Relaxed structures: InSbSe2Te

In InSbSe2Te, every In atom was replaced by Sc, Ga or As. Each began in the structure of InSbSe2Te, and the atoms and the lattice relaxed within its symmetry.

GaSbSe2Te (R3m), held on the lattice of InSbSe2Te, relaxed in PBE+D3(BJ) (VASP):
{"group": "R3m", "cell": {"a": 4.111, "c": 28.085}, "sites": [["Ga", "3a", 0, 0, 0.4047], ["Sb", "3a", 0, 0, 0.5991], ["Se", "3a", 0, 0, 0.212], ["Se", "3a", 0, 0, 0.7792], ["Te", "3a", 0, 0, 0.005]]}
